Relaxed structures: Ti2Pt2Pd

One point defect at a time was put into Ti2Pt2Pd: Ti vacancy; Pd vacancy; H interstitial. The perfect cell has 30 atoms. Its lattice was held, and the atoms relaxed.

Ti2Pt2Pd (P4/mbm), relaxed in PBEsol:
{"group": "P4/mbm", "cell": {"a": 7.315, "c": 2.924}, "sites": [["Pd", "2b", 0, 0, 0.5], ["Pt", "4h", 0.1333, 0.3667, 0.5], ["Ti", "4g", 0.1676, 0.6676, 0]]}

A neutral Ti vacancy in Ti2Pt2Pd (P4/mbm), 30-atom cell, relaxed in r2SCAN:
{"group": "Amm2", "cell": {"a": 8.872, "b": 10.395, "c": 10.395}, "sites": [["Pd", "4e", 0.5, 0.2474, 0.2551], ["Pd", "8f", 0.1656, 0.2458, 0.2504], ["Pt", "2b", 0.5, 0, 0.1278], ["Pt", "2b", 0.5, 0, 0.8582], ["Pt", "4c", 0.1521, 0, 0.8641], ["Pt", "4c", 0.1816, 0, 0.1331], ["Pt", "4e", 0.5, 0.133, 0.5072], ["Pt", "8f", 0.1609, 0.134, 0.503], ["Ti", "2a", 0, 0, 0.3268], ["Ti", "4c", 0.3188, 0, 0.6684], ["Ti", "4c", 0.3347, 0, 0.3401], ["Ti", "4d", 0, 0.1646, 0.0234], ["Ti", "8f", 0.3309, 0.1683, 0.9809]]}

A neutral Ti vacancy in Ti2Pt2Pd (P4/mbm), 30-atom cell, relaxed in PBEsol:
{"group": "Amm2", "cell": {"a": 8.772, "b": 10.345, "c": 10.345}, "sites": [["Pd", "4e", 0.5, 0.2472, 0.2539], ["Pd", "8f", 0.1658, 0.2446, 0.2521], ["Pt", "2b", 0.5, 0, 0.1282], ["Pt", "2b", 0.5, 0, 0.8595], ["Pt", "4c", 0.1529, 0, 0.8625], ["Pt", "4c", 0.1783, 0, 0.1317], ["Pt", "4e", 0.5, 0.1327, 0.5065], ["Pt", "8f", 0.161, 0.1335, 0.5047], ["Ti", "2a", 0, 0, 0.3277], ["Ti", "4c", 0.3209, 0, 0.6687], ["Ti", "4c", 0.3339, 0, 0.3387], ["Ti", "4d", 0, 0.1652, 0.0174], ["Ti", "8f", 0.331, 0.1687, 0.9827]]}

A neutral Pd vacancy in Ti2Pt2Pd (P4/mbm), 30-atom cell, relaxed in r2SCAN:
{"group": "P4/m", "cell": {"a": 7.351, "c": 8.872}, "sites": [["Pd", "1c", 0.5, 0.5, 0], ["Pd", "2g", 0, 0, 0.3353], ["Pd", "2h", 0.5, 0.5, 0.3311], ["Pt", "4j", 0.1314, 0.3633, 0], ["Pt", "8l", 0.1317, 0.3629, 0.3324], ["Ti", "4k", 0.1651, 0.6684, 0.5], ["Ti", "8l", 0.1731, 0.6588, 0.1664]]}

A neutral Pd vacancy in Ti2Pt2Pd (P4/mbm), 30-atom cell, relaxed in PBEsol:
{"group": "P4/m", "cell": {"a": 7.315, "c": 8.772}, "sites": [["Pd", "1c", 0.5, 0.5, 0], ["Pd", "2g", 0, 0, 0.3349], ["Pd", "2h", 0.5, 0.5, 0.3313], ["Pt", "4j", 0.1292, 0.3617, 0], ["Pt", "8l", 0.1301, 0.3623, 0.3323], ["Ti", "4k", 0.1662, 0.6684, 0.5], ["Ti", "8l", 0.1769, 0.656, 0.1669]]}

A neutral H interstitial in Ti2Pt2Pd (P4/mbm), 30-atom cell, relaxed in r2SCAN:
31
Lattice="7.3507 0 0 0 7.3507 0 0 0 8.8716" pbc="T T T"
Ti 2.439 1.184 0
Ti 6.096 2.52 0
H 4.284 3.879 0
Ti 1.218 4.958 0
Ti 4.922 6.085 0
Pd 0.03 0.018 1.478
Pt 4.68 0.978 1.464
Pt 1.004 2.705 1.454
Pt 6.419 4.683 1.529
Pt 2.714 6.375 1.496
Pd 3.715 3.684 1.608
Ti 2.471 1.248 2.951
Ti 6.169 2.422 2.953
Ti 1.273 4.89 2.966
Ti 4.936 6.155 2.969
Pd 0.013 0.005 4.436
Pt 4.679 0.999 4.436
Pt 1.002 2.687 4.436
Pd 3.673 3.68 4.436
Pt 6.389 4.651 4.436
Pt 2.716 6.388 4.436
Ti 2.471 1.248 5.92
Ti 6.169 2.422 5.918
Ti 1.273 4.89 5.906
Ti 4.936 6.155 5.903
Pd 3.715 3.684 7.263
Pt 6.419 4.683 7.343
Pd 0.03 0.018 7.394
Pt 4.68 0.978 7.407
Pt 1.004 2.705 7.418
Pt 2.714 6.375 7.376

A neutral H interstitial in Ti2Pt2Pd (P4/mbm), 30-atom cell, relaxed in PBEsol:
31
Lattice="7.3149 0 0 0 7.3149 0 0 0 8.7721" pbc="T T T"
Ti 2.431 1.204 0
Ti 6.083 2.466 0
H 4.394 3.901 0
Ti 1.239 4.91 0
Ti 4.911 6.081 0
Pd 0.02 0.016 1.461
Pt 4.648 0.973 1.459
Pt 0.991 2.69 1.451
Pt 6.388 4.651 1.494
Pt 2.701 6.35 1.471
Pd 3.677 3.663 1.56
Ti 2.446 1.237 2.922
Ti 6.12 2.418 2.923
Ti 1.258 4.882 2.93
Ti 4.908 6.109 2.932
Pd 0.014 0.003 4.386
Pt 4.648 0.985 4.386
Pt 0.991 2.683 4.386
Pd 3.661 3.662 4.386
Pt 6.357 4.626 4.386
Pt 2.703 6.354 4.386
Ti 2.446 1.237 5.85
Ti 6.12 2.418 5.849
Ti 1.258 4.882 5.842
Ti 4.908 6.109 5.84
Pd 3.677 3.663 7.212
Pd 0.02 0.016 7.311
Pt 4.648 0.973 7.313
Pt 0.991 2.69 7.321
Pt 6.388 4.651 7.278
Pt 2.701 6.35 7.301
